Monoclinic AlInGaTe2S2 from first principles

AlInGaTe2S2 was built from In2GaTe2S2 (Pm; itself made from In2GaS4 by substitution) by replacing 50% of the In by Al in an ordered pattern.

How was it computed?
Structure relaxed by PBE in a DFT program. Relaxed separately: the machine-learned potential PET-OMat-S.

Computing times, on virtual CPUs of a shared Intel Xeon (Granite Rapids) server
Method | k-points | One run
PBE | 5×8×3 | 3.4 min on 2 CPUs
r2SCAN | 5×8×3 | 11 min on 1 CPU
HSE06 | 3×5×2 | 6.2 min on 6 CPUs
PET-OMat-S | n/a | under 1 s on 1 CPU
One run is the wall time to compute the 14-atom cell from scratch, at fixed geometry with those k-points, plus any analysis of its bands, orbitals and charges, which differs between methods.

A machine-learned potential finds that this structure, once disturbed, distorts and gains at least 33 meV per atom. The density of states is a broadened average over interpolated bands, and can be 20% or more from the value at the Fermi level itself. The formation energy's elemental references include the S8 molecule.

Where are the atoms?
The crystal is monoclinic (Pm). Its primitive cell in fractional coordinates:
a, b, c = 7.416, 3.992, 13.398 Å; α, β, γ = 90°, 87.93°, 90°
S 0.9548 0 0.3192
S 0.524 0.5 0.9123
S 0.7973 0.5 0.0958
S 0.5367 0.5 0.364
Ga 0.3368 0 0.3479
Ga 0.8065 0.5 0.2752
In 0.1582 0.5 0.0222
In 0.5205 0.5 0.7266
Al 0.0098 0 0.695
Al 0.6579 0 0.0054
Te 0.9821 0 0.8881
Te 0.3582 0 0.1291
Te 0.3411 0 0.6152
Te 0.8495 0.5 0.6038

What does the calculation predict?
Property | Method and value
Formation energy (eV/atom) | PBE gives −0.398, PET-OMat-S gives −0.403
Volume per atom (Å³) | PBE gives 28.31, PET-OMat-S gives 28.23
Bulk modulus (GPa) | PET-OMat-S gives 23
Density of states within 0.4 eV of E_F (states/eV per atom) | PBE gives 0.26

It has no band gap in PBE.

What is known of its stability?
At 0 K, PET-OMat-S finds it unstable, with imaginary vibration in a supercell of 28 atoms (down to 104i cm⁻¹).